Relaxed structures: In2Te5

In In2Te5, every In atom was replaced by Al, Ga or Tl. Each began in the structure of In2Te5, and the atoms and the lattice relaxed within its symmetry.

In2Te5 (C2/c), relaxed in rVV10 (our DFT code):
{"group": "C2/c", "cell": {"a": 16.761, "b": 4.421, "c": 41.296, "beta": 100.15}, "sites": [["In", "8f", 0.0054, 0.0024, 0.445], ["In", "8f", 0.1375, 0.4976, 0.6122], ["In", "8f", 0.2035, 0.4935, 0.7799], ["Te", "4e", 0, 0.0084, 0.25], ["Te", "8f", 0.038, 0.0023, 0.1273], ["Te", "8f", 0.0549, 0.4969, 0.8021], ["Te", "8f", 0.0934, 0.4977, 0.5397], ["Te", "8f", 0.1722, 0.0003, 0.4705], ["Te", "8f", 0.1832, 0.4938, 0.7074], ["Te", "8f", 0.1843, 0.4966, 0.9192], ["Te", "8f", 0.1935, 0.0004, 0.3673]]}

In2Te5 (C2/c), relaxed in r2SCAN+rVV10 (VASP):
{"group": "C2/c", "cell": {"a": 16.669, "b": 4.327, "c": 41.464, "beta": 100.08}, "sites": [["In", "8f", 0.0069, 0.0021, 0.944], ["In", "8f", 0.1363, 0.4979, 0.111], ["In", "8f", 0.202, 0.494, 0.2786], ["Te", "4e", 0, 0.0086, 0.75], ["Te", "8f", 0.0387, 0.002, 0.6264], ["Te", "8f", 0.0564, 0.4971, 0.3008], ["Te", "8f", 0.0905, 0.498, 0.0404], ["Te", "8f", 0.171, 0.0001, 0.9688], ["Te", "8f", 0.1853, 0.4968, 0.4186], ["Te", "8f", 0.1859, 0.4943, 0.208], ["Te", "8f", 0.1978, 0.0001, 0.868]]}

Al2Te5 (C2/c), relaxed in rVV10 (our DFT code):
{"group": "C2/c", "cell": {"a": 16.212, "b": 4.243, "c": 41.514, "beta": 100.18}, "sites": [["Al", "8f", 0.006, 0.0006, 0.9417], ["Al", "8f", 0.1263, 0.4994, 0.1092], ["Al", "8f", 0.2061, 0.498, 0.2763], ["Te", "4e", 0, 0.0022, 0.75], ["Te", "8f", 0.0358, 0.0006, 0.6249], ["Te", "8f", 0.0695, 0.4984, 0.3016], ["Te", "8f", 0.0847, 0.4994, 0.0429], ["Te", "8f", 0.1633, 0.0005, 0.9698], ["Te", "8f", 0.1878, 0.498, 0.2099], ["Te", "8f", 0.1895, 0.4993, 0.4192], ["Te", "8f", 0.2127, 0.0006, 0.8681]]}

Al2Te5 (C2/c), relaxed in r2SCAN+rVV10 (VASP):
{"group": "C2/c", "cell": {"a": 16.051, "b": 4.17, "c": 41.819, "beta": 99.97}, "sites": [["Al", "8f", 0.006, 0.0002, 0.9407], ["Al", "8f", 0.1264, 0.4998, 0.1079], ["Al", "8f", 0.205, 0.4993, 0.2752], ["Te", "4e", 0, 0.0008, 0.75], ["Te", "8f", 0.037, 0.0002, 0.6242], ["Te", "8f", 0.0693, 0.4994, 0.3002], ["Te", "8f", 0.0837, 0.4998, 0.0433], ["Te", "8f", 0.1625, 0.0002, 0.9681], ["Te", "8f", 0.1893, 0.4998, 0.4187], ["Te", "8f", 0.1896, 0.4993, 0.2104], ["Te", "8f", 0.2142, 0.0002, 0.8689]]}

Ga2Te5 (C2/c), relaxed in r2SCAN+rVV10 (VASP):
{"group": "C2/c", "cell": {"a": 16.103, "b": 4.18, "c": 40.863, "beta": 100.16}, "sites": [["Ga", "8f", 0.0071, 0.0012, 0.9431], ["Ga", "8f", 0.1242, 0.4993, 0.1093], ["Ga", "8f", 0.2065, 0.4965, 0.2768], ["Te", "4e", 0, 0.0039, 0.75], ["Te", "8f", 0.0326, 0.0008, 0.6238], ["Te", "8f", 0.0695, 0.4973, 0.3011], ["Te", "8f", 0.0844, 0.4989, 0.0424], ["Te", "8f", 0.1647, 0.0007, 0.9691], ["Te", "8f", 0.1878, 0.4966, 0.2101], ["Te", "8f", 0.1913, 0.4989, 0.4187], ["Te", "8f", 0.2163, 0.0008, 0.868]]}

Al2Te5 (C2/c), held on the lattice of In2Te5, relaxed in rVV10 (our DFT code):
{"group": "C2/c", "cell": {"a": 16.737, "b": 4.429, "c": 41.202, "beta": 100.17}, "sites": [["Al", "8f", 0.0036, 0.0009, 0.9416], ["Al", "8f", 0.1282, 0.4991, 0.109], ["Al", "8f", 0.2057, 0.4945, 0.2762], ["Te", "4e", 0, 0.008, 0.75], ["Te", "8f", 0.0436, 0.0009, 0.6251], ["Te", "8f", 0.0707, 0.4951, 0.3002], ["Te", "8f", 0.0809, 0.4991, 0.0426], ["Te", "8f", 0.1577, 0.0007, 0.9688], ["Te", "8f", 0.1876, 0.4984, 0.4197], ["Te", "8f", 0.1946, 0.4946, 0.2097], ["Te", "8f", 0.2142, 0.0008, 0.87]]}

Al2Te5 (C2/c), held on the lattice of In2Te5, relaxed in r2SCAN+rVV10 (VASP):
{"group": "C2/c", "cell": {"a": 16.651, "b": 4.338, "c": 41.36, "beta": 100.13}, "sites": [["Al", "8f", 0.0028, 0.0008, 0.4406], ["Al", "8f", 0.1284, 0.4992, 0.608], ["Al", "8f", 0.2051, 0.4946, 0.7752], ["Te", "4e", 0, 0.009, 0.25], ["Te", "8f", 0.0453, 0.0008, 0.1247], ["Te", "8f", 0.0716, 0.4951, 0.7988], ["Te", "8f", 0.0804, 0.4992, 0.543], ["Te", "8f", 0.1555, 0.0006, 0.4669], ["Te", "8f", 0.1868, 0.4984, 0.9191], ["Te", "8f", 0.1961, 0.4947, 0.71], ["Te", "8f", 0.216, 0.0007, 0.3707]]}
